Relaxed structures: Zr3TiNb2N6

A uniaxial stress strained Zr3TiNb2N6 along [100]. Positive strain is tensile. Indices refer to the conventional cell of the ordered crystal (Pm). The atoms and the rest of the lattice relaxed, so that the only stress is the imposed one.

Zr3TiNb2N6 (Pm), +1% uniaxial strain along [100], relaxed in PBE (VASP):
{"group": "Pm", "cell": {"a": 5.552, "b": 3.157, "c": 7.766, "beta": 90.32}, "sites": [["N", "1a", 0.0044, 0, 0.0089], ["N", "1a", 0.3297, 0, 0.3232], ["N", "1a", 0.6663, 0, 0.6542], ["N", "1b", 0.1582, 0.5, 0.6675], ["N", "1b", 0.4973, 0.5, 0.0045], ["N", "1b", 0.8423, 0.5, 0.3407], ["Nb", "1a", 0.0244, 0, 0.4927], ["Nb", "1b", 0.4759, 0.5, 0.501], ["Ti", "1b", 0.1712, 0.5, 0.1681], ["Zr", "1a", 0.3295, 0, 0.8348], ["Zr", "1a", 0.6694, 0, 0.1748], ["Zr", "1b", 0.8315, 0.5, 0.8297]]}

Zr3TiNb2N6 (Pm), +2% uniaxial strain along [100], relaxed in PBE (VASP):
{"group": "Pm", "cell": {"a": 5.607, "b": 3.152, "c": 7.741, "beta": 90.26}, "sites": [["N", "1a", 0.0042, 0, 0.0088], ["N", "1a", 0.3305, 0, 0.3232], ["N", "1a", 0.6661, 0, 0.6545], ["N", "1b", 0.1575, 0.5, 0.6673], ["N", "1b", 0.4978, 0.5, 0.0043], ["N", "1b", 0.8424, 0.5, 0.3409], ["Nb", "1a", 0.0254, 0, 0.4914], ["Nb", "1b", 0.4753, 0.5, 0.5022], ["Ti", "1b", 0.1701, 0.5, 0.1681], ["Zr", "1a", 0.3294, 0, 0.8348], ["Zr", "1a", 0.6694, 0, 0.1752], ["Zr", "1b", 0.8319, 0.5, 0.8294]]}

Zr3TiNb2N6 (Pm), +3% uniaxial strain along [100], relaxed in PBE (VASP):
{"group": "Pm", "cell": {"a": 5.662, "b": 3.146, "c": 7.715, "beta": 90.22}, "sites": [["N", "1a", 0.004, 0, 0.0085], ["N", "1a", 0.3312, 0, 0.3232], ["N", "1a", 0.6658, 0, 0.655], ["N", "1b", 0.1569, 0.5, 0.667], ["N", "1b", 0.4984, 0.5, 0.0042], ["N", "1b", 0.8423, 0.5, 0.3411], ["Nb", "1a", 0.0265, 0, 0.49], ["Nb", "1b", 0.4749, 0.5, 0.5033], ["Ti", "1b", 0.1688, 0.5, 0.1682], ["Zr", "1a", 0.3293, 0, 0.835], ["Zr", "1a", 0.6695, 0, 0.1756], ["Zr", "1b", 0.8322, 0.5, 0.829]]}

Zr3TiNb2N6 (Pm), +3% uniaxial strain along [100], other dimensions held, relaxed in PBE (VASP):
{"group": "Pm", "cell": {"a": 5.662, "b": 3.165, "c": 7.791, "beta": 90.43}, "sites": [["N", "1a", 0.0034, 0, 0.0084], ["N", "1a", 0.3321, 0, 0.3233], ["N", "1a", 0.6646, 0, 0.6552], ["N", "1b", 0.1564, 0.5, 0.6674], ["N", "1b", 0.4989, 0.5, 0.004], ["N", "1b", 0.843, 0.5, 0.3407], ["Nb", "1a", 0.0278, 0, 0.4899], ["Nb", "1b", 0.4732, 0.5, 0.5037], ["Ti", "1b", 0.1703, 0.5, 0.1679], ["Zr", "1a", 0.3286, 0, 0.8355], ["Zr", "1a", 0.67, 0, 0.1754], ["Zr", "1b", 0.8316, 0.5, 0.8286]]}
